Relaxed structures: CdP4

In CdP4, every Cd atom was replaced by Zn or Hg. Each began in the structure of CdP4, and the atoms and the lattice relaxed within its symmetry.

CdP4 (P21/c), relaxed in LDA (CP2K):
{"group": "P2_1/c", "cell": {"a": 5.192, "b": 5.088, "c": 7.569, "beta": 99.37}, "sites": [["Cd", "2a", 0, 0, 0], ["P", "4e", 0.2579, 0.2092, 0.7527], ["P", "4e", 0.3961, 0.6069, 0.0985]]}

ZnP4 (P21/c), unstable to distortion according to a learned potential, relaxed in PBEsol (our DFT code):
{"group": "P2_1/c", "cell": {"a": 4.961, "b": 4.966, "c": 7.315, "beta": 99.97}, "sites": [["P", "4e", 0.2353, 0.2072, 0.7494], ["P", "4e", 0.3906, 0.62, 0.0948], ["Zn", "2a", 0, 0, 0]]}

ZnP4 (P21/c), unstable to distortion according to a learned potential, relaxed in LDA (CP2K):
{"group": "P2_1/c", "cell": {"a": 4.932, "b": 4.934, "c": 7.287, "beta": 100.23}, "sites": [["P", "4e", 0.2347, 0.2055, 0.7488], ["P", "4e", 0.3909, 0.621, 0.0945], ["Zn", "2a", 0, 0, 0]]}

HgP4 (P21/c), relaxed in PBEsol (our DFT code):
{"group": "P2_1/c", "cell": {"a": 5.397, "b": 5.188, "c": 7.729, "beta": 105.71}, "sites": [["Hg", "2a", 0, 0, 0], ["P", "4e", 0.2653, 0.2166, 0.7404], ["P", "4e", 0.3937, 0.5922, 0.0913]]}

HgP4 (P21/c), relaxed in LDA (CP2K):
{"group": "P2_1/c", "cell": {"a": 5.322, "b": 5.134, "c": 7.68, "beta": 105.0}, "sites": [["Hg", "2a", 0, 0, 0], ["P", "4e", 0.2624, 0.2128, 0.742], ["P", "4e", 0.3943, 0.5964, 0.092]]}

ZnP4 (P21/c), held on the lattice of CdP4, relaxed in r2SCAN (our DFT code):
{"group": "P2_1/c", "cell": {"a": 5.289, "b": 5.176, "c": 7.661, "beta": 99.4}, "sites": [["P", "4e", 0.2496, 0.22, 0.7445], ["P", "4e", 0.4025, 0.6028, 0.102], ["Zn", "2a", 0, 0, 0]]}

ZnP4 (P21/c), held on the lattice of CdP4, relaxed in PBEsol (our DFT code):
{"group": "P2_1/c", "cell": {"a": 5.226, "b": 5.118, "c": 7.599, "beta": 99.16}, "sites": [["P", "4e", 0.2449, 0.2172, 0.7466], ["P", "4e", 0.3997, 0.6084, 0.1005], ["Zn", "2a", 0, 0, 0]]}

ZnP4 (P21/c), held on the lattice of CdP4, relaxed in LDA (CP2K):
{"group": "P2_1/c", "cell": {"a": 5.192, "b": 5.088, "c": 7.569, "beta": 99.36}, "sites": [["P", "4e", 0.2439, 0.2157, 0.7462], ["P", "4e", 0.3995, 0.6097, 0.1], ["Zn", "2a", 0, 0, 0]]}
